Relaxed structures: MgCdCr4Se8

In MgCdCr4Se8, the spins of the Cr atoms were started parallel, alternating in sign from one plane of Cr to the next, or absent. The atoms, the lattice and the sizes of the moments relaxed in each state.

MgCdCr4Se8 (F-43m), spins ferromagnetic, relaxed in PBEsol:
{"group": "F-43m", "cell": {"a": 10.642}, "sites": [["Cd", "4b", 0, 0, 0.5], ["Cr", "16e", 0.1245, 0.1245, 0.8755], ["Mg", "4c", 0.25, 0.25, 0.25], ["Se", "16e", 0.1115, 0.1115, 0.1115], ["Se", "16e", 0.1404, 0.1404, 0.6404]]}

MgCdCr4Se8 (started in F-43m), spins alternating (001) planes, relaxed in PBEsol:
{"group": "I-4m2", "cell": {"a": 7.527, "c": 10.605}, "sites": [["Cd", "2b", 0, 0, 0.5], ["Cr", "8i", 0, 0.2485, 0.1236], ["Mg", "2d", 0, 0.5, 0.75], ["Se", "8i", 0, 0.2233, 0.8868], ["Se", "8i", 0, 0.2811, 0.3602]]}

MgCdCr4Se8 (F-43m), no spin, relaxed in PBEsol:
{"group": "F-43m", "cell": {"a": 10.343}, "sites": [["Cd", "4b", 0, 0, 0.5], ["Cr", "16e", 0.1058, 0.1058, 0.8942], ["Mg", "4c", 0.25, 0.25, 0.25], ["Se", "16e", 0.1184, 0.1184, 0.1184], ["Se", "16e", 0.1443, 0.1443, 0.6443]]}
